Relaxed structures: Nb8AsP7

Biaxial strain was applied to Nb8AsP7 in the (010) plane. Positive strain is tensile. Indices refer to the conventional cell of the ordered crystal (Cmm2). On the tetragonal axes of the simpler crystal in which P and As aren't told apart, (010) is of the type {100}. The atoms and the rest of the lattice relaxed, so that the only stress is the imposed one.

Nb8AsP7 (Cmm2), relaxed in MS0 (VASP):
{"group": "Cmm2", "cell": {"a": 6.69, "b": 6.713, "c": 11.403}, "sites": [["As", "2a", 0, 0, 0.8337], ["Nb", "2a", 0, 0, 0.2511], ["Nb", "2b", 0, 0.5, 0.2507], ["Nb", "4c", 0.25, 0.25, 0.7472], ["Nb", "4d", 0.25, 0, 0.4991], ["Nb", "4e", 0, 0.2546, 0.0028], ["P", "2b", 0, 0.5, 0.8316], ["P", "4c", 0.25, 0.25, 0.3327], ["P", "4d", 0.248, 0, 0.0841], ["P", "4e", 0, 0.25, 0.581]]}

Nb8AsP7 (Cmm2), relaxed in r2SCAN+SOC (our DFT code):
{"group": "Cmm2", "cell": {"a": 6.701, "b": 6.722, "c": 11.483}, "sites": [["As", "2a", 0, 0, 0.8339], ["Nb", "2a", 0, 0, 0.2511], ["Nb", "2b", 0, 0.5, 0.2508], ["Nb", "4c", 0.25, 0.25, 0.7467], ["Nb", "4d", 0.2499, 0, 0.4989], ["Nb", "4e", 0, 0.2549, 0.003], ["P", "2b", 0, 0.5, 0.8317], ["P", "4c", 0.25, 0.25, 0.3328], ["P", "4d", 0.2483, 0, 0.0845], ["P", "4e", 0, 0.25, 0.5809]]}

Nb8AsP7 (Cmm2), relaxed in HSE12s (our DFT code):
{"group": "Cmm2", "cell": {"a": 6.654, "b": 6.676, "c": 11.366}, "sites": [["As", "2a", 0, 0, 0.8338], ["Nb", "2a", 0, 0, 0.2512], ["Nb", "2b", 0, 0.5, 0.2509], ["Nb", "4c", 0.25, 0.25, 0.7468], ["Nb", "4d", 0.2499, 0, 0.499], ["Nb", "4e", 0, 0.2548, 0.0031], ["P", "2b", 0, 0.5, 0.8316], ["P", "4c", 0.25, 0.25, 0.3328], ["P", "4d", 0.2482, 0, 0.0844], ["P", "4e", 0, 0.25, 0.5808]]}

Nb8AsP7 (Cmm2), relaxed in HSE06 (our DFT code):
{"group": "Cmm2", "cell": {"a": 6.664, "b": 6.686, "c": 11.377}, "sites": [["As", "2a", 0, 0, 0.8337], ["Nb", "2a", 0, 0, 0.2513], ["Nb", "2b", 0, 0.5, 0.2509], ["Nb", "4c", 0.25, 0.25, 0.7468], ["Nb", "4d", 0.2499, 0, 0.499], ["Nb", "4e", 0, 0.2548, 0.0031], ["P", "2b", 0, 0.5, 0.8315], ["P", "4c", 0.25, 0.25, 0.3327], ["P", "4d", 0.2482, 0, 0.0844], ["P", "4e", 0, 0.25, 0.5807]]}

Nb8AsP7 (Cmm2), -0.8% biaxial strain in the (010) plane, relaxed in r2SCAN (our DFT code):
{"group": "Cmm2", "cell": {"a": 6.648, "b": 6.765, "c": 11.389}, "sites": [["As", "2a", 0, 0, 0.8339], ["Nb", "2a", 0, 0, 0.2515], ["Nb", "2b", 0, 0.5, 0.2512], ["Nb", "4c", 0.25, 0.25, 0.7472], ["Nb", "4d", 0.2499, 0, 0.4989], ["Nb", "4e", 0, 0.2551, 0.0029], ["P", "2b", 0, 0.5, 0.8317], ["P", "4c", 0.25, 0.25, 0.3329], ["P", "4d", 0.2482, 0, 0.084], ["P", "4e", 0, 0.25, 0.5805]]}

Nb8AsP7 (Cmm2), -0.8% biaxial strain in the (010) plane, relaxed in PBEsol (our DFT code):
{"group": "Cmm2", "cell": {"a": 6.607, "b": 6.728, "c": 11.235}, "sites": [["As", "2a", 0, 0, 0.8338], ["Nb", "2a", 0, 0, 0.2519], ["Nb", "2b", 0, 0.5, 0.2515], ["Nb", "4c", 0.25, 0.25, 0.7475], ["Nb", "4d", 0.2499, 0, 0.4992], ["Nb", "4e", 0, 0.2553, 0.0032], ["P", "2b", 0, 0.5, 0.8313], ["P", "4c", 0.25, 0.25, 0.3325], ["P", "4d", 0.2479, 0, 0.0836], ["P", "4e", 0, 0.25, 0.5801]]}

Nb8AsP7 (Cmm2), -0.8% biaxial strain in the (010) plane, relaxed in r2SCAN+SOC (our DFT code):
{"group": "Cmm2", "cell": {"a": 6.648, "b": 6.765, "c": 11.391}, "sites": [["As", "2a", 0, 0, 0.834], ["Nb", "2a", 0, 0, 0.2514], ["Nb", "2b", 0, 0.5, 0.2511], ["Nb", "4c", 0.25, 0.25, 0.7472], ["Nb", "4d", 0.2499, 0, 0.4989], ["Nb", "4e", 0, 0.2551, 0.0029], ["P", "2b", 0, 0.5, 0.8317], ["P", "4c", 0.25, 0.25, 0.3329], ["P", "4d", 0.2482, 0, 0.084], ["P", "4e", 0, 0.25, 0.5805]]}

Nb8AsP7 (Cmm2), -0.8% biaxial strain in the (010) plane, relaxed in HSE12s (our DFT code):
{"group": "Cmm2", "cell": {"a": 6.601, "b": 6.719, "c": 11.275}, "sites": [["As", "2a", 0, 0, 0.8339], ["Nb", "2a", 0, 0, 0.2515], ["Nb", "2b", 0, 0.5, 0.2512], ["Nb", "4c", 0.25, 0.25, 0.7473], ["Nb", "4d", 0.2499, 0, 0.499], ["Nb", "4e", 0, 0.255, 0.0029], ["P", "2b", 0, 0.5, 0.8316], ["P", "4c", 0.25, 0.25, 0.3328], ["P", "4d", 0.2481, 0, 0.0839], ["P", "4e", 0, 0.25, 0.5804]]}

Nb8AsP7 (Cmm2), -0.8% biaxial strain in the (010) plane, relaxed in HSE06 (our DFT code):
{"group": "Cmm2", "cell": {"a": 6.61, "b": 6.73, "c": 11.286}, "sites": [["As", "2a", 0, 0, 0.8339], ["Nb", "2a", 0, 0, 0.2516], ["Nb", "2b", 0, 0.5, 0.2512], ["Nb", "4c", 0.25, 0.25, 0.7473], ["Nb", "4d", 0.2499, 0, 0.499], ["Nb", "4e", 0, 0.255, 0.003], ["P", "2b", 0, 0.5, 0.8316], ["P", "4c", 0.25, 0.25, 0.3328], ["P", "4d", 0.2481, 0, 0.0839], ["P", "4e", 0, 0.25, 0.5804]]}

Nb8AsP7 (Cmm2), +0.8% biaxial strain in the (010) plane, relaxed in r2SCAN (our DFT code):
{"group": "Cmm2", "cell": {"a": 6.679, "b": 6.755, "c": 11.573}, "sites": [["As", "2a", 0, 0, 0.1662], ["Nb", "2a", 0, 0, 0.7493], ["Nb", "2b", 0, 0.5, 0.7495], ["Nb", "4c", 0.25, 0.25, 0.2538], ["Nb", "4d", 0.2452, 0.5, 0.9968], ["Nb", "4e", 0, 0.2499, 0.5011], ["P", "2b", 0, 0.5, 0.1683], ["P", "4c", 0.25, 0.25, 0.6672], ["P", "4d", 0.25, 0.5, 0.4188], ["P", "4e", 0, 0.2484, 0.9151]]}

Nb8AsP7 (Cmm2), +0.8% biaxial strain in the (010) plane, relaxed in PBEsol (our DFT code):
{"group": "Cmm2", "cell": {"a": 6.639, "b": 6.713, "c": 11.416}, "sites": [["As", "2a", 0, 0, 0.1664], ["Nb", "2a", 0, 0, 0.7489], ["Nb", "2b", 0, 0.5, 0.7492], ["Nb", "4c", 0.25, 0.25, 0.2536], ["Nb", "4d", 0.2451, 0.5, 0.9965], ["Nb", "4e", 0, 0.2499, 0.5008], ["P", "2b", 0, 0.5, 0.1687], ["P", "4c", 0.25, 0.25, 0.6676], ["P", "4d", 0.25, 0.5, 0.4192], ["P", "4e", 0, 0.2481, 0.9153]]}

Nb8AsP7 (Cmm2), +0.8% biaxial strain in the (010) plane, relaxed in r2SCAN+SOC (our DFT code):
{"group": "Cmm2", "cell": {"a": 6.679, "b": 6.755, "c": 11.575}, "sites": [["As", "2a", 0, 0, 0.1662], ["Nb", "2a", 0, 0, 0.7493], ["Nb", "2b", 0, 0.5, 0.7495], ["Nb", "4c", 0.25, 0.25, 0.2538], ["Nb", "4d", 0.2452, 0.5, 0.9968], ["Nb", "4e", 0, 0.2499, 0.5011], ["P", "2b", 0, 0.5, 0.1683], ["P", "4c", 0.25, 0.25, 0.6672], ["P", "4d", 0.25, 0.5, 0.4188], ["P", "4e", 0, 0.2484, 0.9151]]}

Nb8AsP7 (Cmm2), +0.8% biaxial strain in the (010) plane, relaxed in HSE12s (our DFT code):
{"group": "Cmm2", "cell": {"a": 6.632, "b": 6.708, "c": 11.457}, "sites": [["As", "2a", 0, 0, 0.1663], ["Nb", "2a", 0, 0, 0.7492], ["Nb", "2b", 0, 0.5, 0.7495], ["Nb", "4c", 0.25, 0.25, 0.2537], ["Nb", "4d", 0.2453, 0.5, 0.9968], ["Nb", "4e", 0, 0.2499, 0.501], ["P", "2b", 0, 0.5, 0.1684], ["P", "4c", 0.25, 0.25, 0.6673], ["P", "4d", 0.25, 0.5, 0.4189], ["P", "4e", 0, 0.2483, 0.9151]]}

Nb8AsP7 (Cmm2), +0.8% biaxial strain in the (010) plane, relaxed in HSE06 (our DFT code):
{"group": "Cmm2", "cell": {"a": 6.642, "b": 6.717, "c": 11.468}, "sites": [["As", "2a", 0, 0, 0.1663], ["Nb", "2a", 0, 0, 0.7492], ["Nb", "2b", 0, 0.5, 0.7495], ["Nb", "4c", 0.25, 0.25, 0.2536], ["Nb", "4d", 0.2453, 0.5, 0.9967], ["Nb", "4e", 0, 0.2499, 0.501], ["P", "2b", 0, 0.5, 0.1685], ["P", "4c", 0.25, 0.25, 0.6673], ["P", "4d", 0.25, 0.5, 0.4189], ["P", "4e", 0, 0.2483, 0.9151]]}

Nb8AsP7 (Cmm2), +1.6% biaxial strain in the (010) plane, relaxed in r2SCAN (our DFT code):
{"group": "Cmm2", "cell": {"a": 6.637, "b": 6.809, "c": 11.665}, "sites": [["As", "2a", 0, 0, 0.1663], ["Nb", "2a", 0, 0, 0.7497], ["Nb", "2b", 0, 0.5, 0.7499], ["Nb", "4c", 0.25, 0.25, 0.2543], ["Nb", "4d", 0.2454, 0.5, 0.9966], ["Nb", "4e", 0, 0.2499, 0.501], ["P", "2b", 0, 0.5, 0.1683], ["P", "4c", 0.25, 0.25, 0.6673], ["P", "4d", 0.2499, 0.5, 0.4185], ["P", "4e", 0, 0.2485, 0.9147]]}

Nb8AsP7 (Cmm2), +1.6% biaxial strain in the (010) plane, relaxed in PBEsol (our DFT code):
{"group": "Cmm2", "cell": {"a": 6.594, "b": 6.766, "c": 11.507}, "sites": [["As", "2a", 0, 0, 0.1665], ["Nb", "2a", 0, 0, 0.7494], ["Nb", "2b", 0, 0.5, 0.7497], ["Nb", "4c", 0.25, 0.25, 0.2541], ["Nb", "4d", 0.2453, 0.5, 0.9963], ["Nb", "4e", 0, 0.2499, 0.5007], ["P", "2b", 0, 0.5, 0.1687], ["P", "4c", 0.25, 0.25, 0.6676], ["P", "4d", 0.2499, 0.5, 0.4188], ["P", "4e", 0, 0.2483, 0.9148]]}

Nb8AsP7 (Cmm2), +1.6% biaxial strain in the (010) plane, relaxed in MS0 (VASP):
{"group": "Cmm2", "cell": {"a": 6.627, "b": 6.797, "c": 11.586}, "sites": [["As", "2a", 0, 0, 0.1665], ["Nb", "2a", 0, 0, 0.7497], ["Nb", "2b", 0, 0.5, 0.7501], ["Nb", "4c", 0.25, 0.25, 0.2538], ["Nb", "4d", 0.2457, 0.5, 0.9968], ["Nb", "4e", 0, 0.25, 0.5007], ["P", "2b", 0, 0.5, 0.1684], ["P", "4c", 0.25, 0.25, 0.6674], ["P", "4d", 0.25, 0.5, 0.4183], ["P", "4e", 0, 0.2482, 0.9151]]}

Nb8AsP7 (Cmm2), +1.6% biaxial strain in the (010) plane, relaxed in r2SCAN+SOC (our DFT code):
{"group": "Cmm2", "cell": {"a": 6.637, "b": 6.809, "c": 11.667}, "sites": [["As", "2a", 0, 0, 0.1663], ["Nb", "2a", 0, 0, 0.7497], ["Nb", "2b", 0, 0.5, 0.7499], ["Nb", "4c", 0.25, 0.25, 0.2543], ["Nb", "4d", 0.2454, 0.5, 0.9966], ["Nb", "4e", 0, 0.2499, 0.501], ["P", "2b", 0, 0.5, 0.1683], ["P", "4c", 0.25, 0.25, 0.6673], ["P", "4d", 0.2499, 0.5, 0.4185], ["P", "4e", 0, 0.2485, 0.9147]]}

Nb8AsP7 (Cmm2), +1.6% biaxial strain in the (010) plane, relaxed in HSE12s (our DFT code):
{"group": "Cmm2", "cell": {"a": 6.59, "b": 6.761, "c": 11.548}, "sites": [["As", "2a", 0, 0, 0.1664], ["Nb", "2a", 0, 0, 0.7496], ["Nb", "2b", 0, 0.5, 0.7499], ["Nb", "4c", 0.25, 0.25, 0.2541], ["Nb", "4d", 0.2455, 0.5, 0.9966], ["Nb", "4e", 0, 0.2499, 0.501], ["P", "2b", 0, 0.5, 0.1684], ["P", "4c", 0.25, 0.25, 0.6674], ["P", "4d", 0.2499, 0.5, 0.4186], ["P", "4e", 0, 0.2484, 0.9147]]}

Nb8AsP7 (Cmm2), +1.6% biaxial strain in the (010) plane, relaxed in HSE06 (our DFT code):
{"group": "Cmm2", "cell": {"a": 6.599, "b": 6.77, "c": 11.559}, "sites": [["As", "2a", 0, 0, 0.1664], ["Nb", "2a", 0, 0, 0.7496], ["Nb", "2b", 0, 0.5, 0.7499], ["Nb", "4c", 0.25, 0.25, 0.2541], ["Nb", "4d", 0.2455, 0.5, 0.9966], ["Nb", "4e", 0, 0.2499, 0.5009], ["P", "2b", 0, 0.5, 0.1685], ["P", "4c", 0.25, 0.25, 0.6674], ["P", "4d", 0.2499, 0.5, 0.4186], ["P", "4e", 0, 0.2484, 0.9147]]}

Nb8AsP7 (Cmm2), +1.6% biaxial strain in the (010) plane, other dimensions held, relaxed in r2SCAN (our DFT code):
{"group": "Cmm2", "cell": {"a": 6.722, "b": 6.809, "c": 11.665}, "sites": [["As", "2a", 0, 0, 0.1663], ["Nb", "2a", 0, 0, 0.7493], ["Nb", "2b", 0, 0.5, 0.7496], ["Nb", "4c", 0.25, 0.25, 0.2539], ["Nb", "4d", 0.2452, 0.5, 0.9967], ["Nb", "4e", 0, 0.2499, 0.5011], ["P", "2b", 0, 0.5, 0.1683], ["P", "4c", 0.25, 0.25, 0.6672], ["P", "4d", 0.25, 0.5, 0.4188], ["P", "4e", 0, 0.2485, 0.915]]}

Nb8AsP7 (Cmm2), +1.6% biaxial strain in the (010) plane, other dimensions held, relaxed in PBEsol (our DFT code):
{"group": "Cmm2", "cell": {"a": 6.683, "b": 6.766, "c": 11.507}, "sites": [["As", "2a", 0, 0, 0.1664], ["Nb", "2a", 0, 0, 0.749], ["Nb", "2b", 0, 0.5, 0.7493], ["Nb", "4c", 0.25, 0.25, 0.2537], ["Nb", "4d", 0.2451, 0.5, 0.9965], ["Nb", "4e", 0, 0.2499, 0.5008], ["P", "2b", 0, 0.5, 0.1687], ["P", "4c", 0.25, 0.25, 0.6675], ["P", "4d", 0.25, 0.5, 0.4191], ["P", "4e", 0, 0.2482, 0.9152]]}

Nb8AsP7 (Cmm2), +1.6% biaxial strain in the (010) plane, other dimensions held, relaxed in r2SCAN+SOC (our DFT code):
{"group": "Cmm2", "cell": {"a": 6.722, "b": 6.809, "c": 11.667}, "sites": [["As", "2a", 0, 0, 0.1663], ["Nb", "2a", 0, 0, 0.7494], ["Nb", "2b", 0, 0.5, 0.7496], ["Nb", "4c", 0.25, 0.25, 0.2539], ["Nb", "4d", 0.2452, 0.5, 0.9968], ["Nb", "4e", 0, 0.2499, 0.5011], ["P", "2b", 0, 0.5, 0.1683], ["P", "4c", 0.25, 0.25, 0.6672], ["P", "4d", 0.25, 0.5, 0.4188], ["P", "4e", 0, 0.2485, 0.915]]}

Nb8AsP7 (Cmm2), +1.6% biaxial strain in the (010) plane, other dimensions held, relaxed in HSE12s (our DFT code):
{"group": "Cmm2", "cell": {"a": 6.676, "b": 6.761, "c": 11.548}, "sites": [["As", "2a", 0, 0, 0.1664], ["Nb", "2a", 0, 0, 0.7493], ["Nb", "2b", 0, 0.5, 0.7496], ["Nb", "4c", 0.25, 0.25, 0.2538], ["Nb", "4d", 0.2453, 0.5, 0.9967], ["Nb", "4e", 0, 0.2499, 0.501], ["P", "2b", 0, 0.5, 0.1684], ["P", "4c", 0.25, 0.25, 0.6672], ["P", "4d", 0.25, 0.5, 0.4188], ["P", "4e", 0, 0.2484, 0.915]]}

Nb8AsP7 (Cmm2), +1.6% biaxial strain in the (010) plane, other dimensions held, relaxed in HSE06 (our DFT code):
{"group": "Cmm2", "cell": {"a": 6.686, "b": 6.77, "c": 11.559}, "sites": [["As", "2a", 0, 0, 0.1664], ["Nb", "2a", 0, 0, 0.7492], ["Nb", "2b", 0, 0.5, 0.7495], ["Nb", "4c", 0.25, 0.25, 0.2537], ["Nb", "4d", 0.2453, 0.5, 0.9967], ["Nb", "4e", 0, 0.2499, 0.501], ["P", "2b", 0, 0.5, 0.1685], ["P", "4c", 0.25, 0.25, 0.6673], ["P", "4d", 0.25, 0.5, 0.4189], ["P", "4e", 0, 0.2484, 0.9151]]}
